Relaxed structures: SnGeSe4

One point defect at a time was put into SnGeSe4: Ge vacancy; Ge-on-Sn antisite. The perfect cell has 36 atoms. Its lattice was held, and the atoms relaxed.

SnGeSe4 (P-3m1), relaxed in PBE+D3(BJ) (VASP):
{"group": "P-3m1", "cell": {"a": 3.775, "c": 22.837}, "sites": [["Ge", "2c", 0, 0, 0.3886], ["Se", "2d", "1/3", "2/3", 0.0625], ["Se", "2d", "1/3", "2/3", 0.3253], ["Se", "2d", "1/3", "2/3", 0.5458], ["Se", "2d", "1/3", "2/3", 0.7955], ["Sn", "2c", 0, 0, 0.1334]]}

SnGeSe4 (P-3m1), relaxed in LDA (CP2K):
{"group": "P-3m1", "cell": {"a": 3.747, "c": 22.383}, "sites": [["Ge", "2c", 0, 0, 0.3885], ["Se", "2d", "1/3", "2/3", 0.2053], ["Se", "2d", "1/3", "2/3", 0.455], ["Se", "2d", "1/3", "2/3", 0.6752], ["Se", "2d", "1/3", "2/3", 0.9369], ["Sn", "2c", 0, 0, 0.134]]}

A neutral Ge vacancy in SnGeSe4 (P-3m1), 36-atom cell, relaxed in PBE+D3(BJ) (VASP):
{"group": "P31m", "cell": {"a": 6.538, "c": 22.837}, "sites": [["Ge", "1a", 0, 0, 0.6149], ["Ge", "2b", "1/3", "2/3", 0.3817], ["Ge", "2b", "1/3", "2/3", 0.6053], ["Se", "3c", 0, 0.3314, 0.2093], ["Se", "3c", 0, 0.3328, 0.9368], ["Se", "3c", 0, 0.3358, 0.6706], ["Se", "3c", 0, 0.3612, 0.4572], ["Se", "3c", 0, 0.6268, 0.5318], ["Se", "3c", 0, 0.6652, 0.0672], ["Se", "3c", 0, 0.6664, 0.7946], ["Se", "3c", 0, 0.6862, 0.3355], ["Sn", "1a", 0, 0, 0.1377], ["Sn", "1a", 0, 0, 0.8658], ["Sn", "2b", "1/3", "2/3", 0.1387], ["Sn", "2b", "1/3", "2/3", 0.8663]]}

A neutral Ge-on-Sn antisite in SnGeSe4 (P-3m1), 36-atom cell, relaxed in PBE+D3(BJ) (VASP):
{"group": "P31m", "cell": {"a": 6.538, "c": 22.837}, "sites": [["Ge", "1a", 0, 0, 0.1341], ["Ge", "1a", 0, 0, 0.3861], ["Ge", "1a", 0, 0, 0.6105], ["Ge", "2b", "1/3", "2/3", 0.3868], ["Ge", "2b", "1/3", "2/3", 0.6107], ["Se", "3c", 0, 0.3182, 0.2031], ["Se", "3c", 0, 0.332, 0.4522], ["Se", "3c", 0, 0.3329, 0.6741], ["Se", "3c", 0, 0.3351, 0.9395], ["Se", "3c", 0, 0.6629, 0.3231], ["Se", "3c", 0, 0.6656, 0.545], ["Se", "3c", 0, 0.6676, 0.7974], ["Se", "3c", 0, 0.6818, 0.0657], ["Sn", "1a", 0, 0, 0.8691], ["Sn", "2b", "1/3", "2/3", 0.1343], ["Sn", "2b", "1/3", "2/3", 0.8683]]}

A neutral Ge-on-Sn antisite in SnGeSe4 (P-3m1), 36-atom cell, relaxed in LDA (CP2K):
{"group": "P31m", "cell": {"a": 6.491, "c": 22.383}, "sites": [["Ge", "1a", 0, 0, 0.1357], ["Ge", "1a", 0, 0, 0.3859], ["Ge", "1a", 0, 0, 0.6103], ["Ge", "2b", "1/3", "2/3", 0.3863], ["Ge", "2b", "1/3", "2/3", 0.6103], ["Se", "3c", 0, 0.3193, 0.2048], ["Se", "3c", 0, 0.3323, 0.4527], ["Se", "3c", 0, 0.3332, 0.674], ["Se", "3c", 0, 0.3351, 0.939], ["Se", "3c", 0, 0.6631, 0.3224], ["Se", "3c", 0, 0.666, 0.5437], ["Se", "3c", 0, 0.6675, 0.7966], ["Se", "3c", 0, 0.6822, 0.0668], ["Sn", "1a", 0, 0, 0.8685], ["Sn", "2b", "1/3", "2/3", 0.1354], ["Sn", "2b", "1/3", "2/3", 0.8678]]}
